Relaxed structures: BaLaAuTe3

In BaLaAuTe3, one Au atom in 6 was replaced by Mg, Mn or Co. All runs used one cell of 36 atoms, in which the atoms and the lattice relaxed.

BaLaAuTe3 (Cmcm), relaxed in r2SCAN:
{"group": "Cmcm", "cell": {"a": 4.588, "b": 15.198, "c": 11.866}, "sites": [["Au", "4c", 0, 0.468, 0.75], ["Ba", "4c", 0, 0.2454, 0.25], ["La", "4a", 0, 0, 0], ["Te", "4c", 0, 0.0798, 0.75], ["Te", "8f", 0, 0.3572, 0.563]]}

Mg substituting for Au in BaLaAuTe3 (Cmcm), 1 in 6, relaxed in r2SCAN:
{"group": "Amm2", "cell": {"a": 11.919, "b": 13.749, "c": 15.265}, "sites": [["Au", "2b", 0.5, 0, 0.8023], ["Au", "4d", 0, 0.155, 0.3699], ["Au", "4e", 0.5, 0.1705, 0.301], ["Ba", "2a", 0, 0, 0.575], ["Ba", "2b", 0.5, 0, 0.0908], ["Ba", "4d", 0, 0.1698, 0.0799], ["Ba", "4e", 0.5, 0.1651, 0.5892], ["La", "4c", 0.2495, 0, 0.3342], ["La", "8f", 0.2569, 0.1713, 0.8319], ["Mg", "2a", 0, 0, 0.8575], ["Te", "2a", 0, 0, 0.2521], ["Te", "2b", 0.5, 0, 0.4111], ["Te", "4c", 0.1813, 0, 0.9711], ["Te", "4c", 0.3139, 0, 0.6924], ["Te", "4d", 0, 0.1676, 0.756], ["Te", "4e", 0.5, 0.1665, 0.9152], ["Te", "8f", 0.1873, 0.1671, 0.4769], ["Te", "8f", 0.3142, 0.1655, 0.1896]]}

Mg substituting for Au in BaLaAuTe3 (Cmcm), 1 in 6, relaxed in PBEsol:
{"group": "Amm2", "cell": {"a": 11.679, "b": 13.5, "c": 14.958}, "sites": [["Au", "2b", 0.5, 0, 0.8032], ["Au", "4d", 0, 0.1634, 0.3674], ["Au", "4e", 0.5, 0.1687, 0.3014], ["Ba", "2a", 0, 0, 0.5738], ["Ba", "2b", 0.5, 0, 0.0893], ["Ba", "4d", 0, 0.1685, 0.0805], ["Ba", "4e", 0.5, 0.1652, 0.5895], ["La", "4c", 0.2498, 0, 0.3341], ["La", "8f", 0.2563, 0.1718, 0.832], ["Mg", "2a", 0, 0, 0.8594], ["Te", "2a", 0, 0, 0.2532], ["Te", "2b", 0.5, 0, 0.4128], ["Te", "4c", 0.1848, 0, 0.9747], ["Te", "4c", 0.3123, 0, 0.6904], ["Te", "4d", 0, 0.168, 0.7535], ["Te", "4e", 0.5, 0.167, 0.9161], ["Te", "8f", 0.1882, 0.1669, 0.4795], ["Te", "8f", 0.3131, 0.1653, 0.1869]]}

Mn substituting for Au in BaLaAuTe3 (Cmcm), 1 in 6, spin-polarized, relaxed in r2SCAN:
{"group": "Amm2", "cell": {"a": 11.909, "b": 13.728, "c": 15.234}, "sites": [["Au", "2b", 0.5, 0, 0.8015], ["Au", "4d", 0, 0.1611, 0.3673], ["Au", "4e", 0.5, 0.1703, 0.3007], ["Ba", "2a", 0, 0, 0.5752], ["Ba", "2b", 0.5, 0, 0.091], ["Ba", "4d", 0, 0.1701, 0.0816], ["Ba", "4e", 0.5, 0.1653, 0.5886], ["La", "4c", 0.2494, 0, 0.3341], ["La", "8f", 0.2557, 0.1702, 0.832], ["Mn", "2a", 0, 0, 0.8606], ["Te", "2a", 0, 0, 0.2532], ["Te", "2b", 0.5, 0, 0.4109], ["Te", "4c", 0.1788, 0, 0.9712], ["Te", "4c", 0.3138, 0, 0.6914], ["Te", "4d", 0, 0.1634, 0.7574], ["Te", "4e", 0.5, 0.1662, 0.9149], ["Te", "8f", 0.1867, 0.1672, 0.4768], ["Te", "8f", 0.3136, 0.1659, 0.1894]]}

Mn substituting for Au in BaLaAuTe3 (Cmcm), 1 in 6, spin-polarized, relaxed in PBEsol:
{"group": "Amm2", "cell": {"a": 11.668, "b": 13.504, "c": 14.859}, "sites": [["Au", "2b", 0.5, 0, 0.8019], ["Au", "4d", 0, 0.1664, 0.3657], ["Au", "4e", 0.5, 0.1685, 0.3007], ["Ba", "2a", 0, 0, 0.5754], ["Ba", "2b", 0.5, 0, 0.0889], ["Ba", "4d", 0, 0.1697, 0.0831], ["Ba", "4e", 0.5, 0.1658, 0.5885], ["La", "4c", 0.2498, 0, 0.334], ["La", "8f", 0.2536, 0.1692, 0.8323], ["Mn", "2a", 0, 0, 0.862], ["Te", "2a", 0, 0, 0.2537], ["Te", "2b", 0.5, 0, 0.4128], ["Te", "4c", 0.1797, 0, 0.974], ["Te", "4c", 0.3122, 0, 0.6881], ["Te", "4d", 0, 0.1613, 0.7566], ["Te", "4e", 0.5, 0.1666, 0.9152], ["Te", "8f", 0.188, 0.1671, 0.4794], ["Te", "8f", 0.3118, 0.1659, 0.1867]]}

Co substituting for Au in BaLaAuTe3 (Cmcm), 1 in 6, spin-polarized, relaxed in r2SCAN:
{"group": "Amm2", "cell": {"a": 11.868, "b": 13.733, "c": 15.177}, "sites": [["Au", "2b", 0.5, 0, 0.801], ["Au", "4d", 0, 0.1753, 0.3644], ["Au", "4e", 0.5, 0.1655, 0.2998], ["Ba", "2a", 0, 0, 0.5752], ["Ba", "2b", 0.5, 0, 0.0865], ["Ba", "4d", 0, 0.1703, 0.0864], ["Ba", "4e", 0.5, 0.1667, 0.5879], ["Co", "2a", 0, 0, 0.866], ["La", "4c", 0.2507, 0, 0.3332], ["La", "8f", 0.2501, 0.1662, 0.8333], ["Te", "2a", 0, 0, 0.2567], ["Te", "2b", 0.5, 0, 0.413], ["Te", "4c", 0.1767, 0, 0.9718], ["Te", "4c", 0.3135, 0, 0.6899], ["Te", "4d", 0, 0.1568, 0.7567], ["Te", "4e", 0.5, 0.1672, 0.9127], ["Te", "8f", 0.1868, 0.1669, 0.476], ["Te", "8f", 0.3123, 0.1665, 0.1897]]}

Co substituting for Au in BaLaAuTe3 (Cmcm), 1 in 6, spin-polarized, relaxed in PBEsol:
{"group": "Amm2", "cell": {"a": 11.652, "b": 13.472, "c": 14.829}, "sites": [["Au", "2b", 0.5, 0, 0.801], ["Au", "4d", 0, 0.1741, 0.3628], ["Au", "4e", 0.5, 0.1655, 0.2995], ["Ba", "2a", 0, 0, 0.5744], ["Ba", "2b", 0.5, 0, 0.0859], ["Ba", "4d", 0, 0.1719, 0.0879], ["Ba", "4e", 0.5, 0.1667, 0.5877], ["Co", "2a", 0, 0, 0.8685], ["La", "4c", 0.2509, 0, 0.3331], ["La", "8f", 0.25, 0.1655, 0.8334], ["Te", "2a", 0, 0, 0.2556], ["Te", "2b", 0.5, 0, 0.4138], ["Te", "4c", 0.1756, 0, 0.9743], ["Te", "4c", 0.3123, 0, 0.6865], ["Te", "4d", 0, 0.153, 0.7581], ["Te", "4e", 0.5, 0.1675, 0.9134], ["Te", "8f", 0.1877, 0.1672, 0.4785], ["Te", "8f", 0.3107, 0.1668, 0.1866]]}
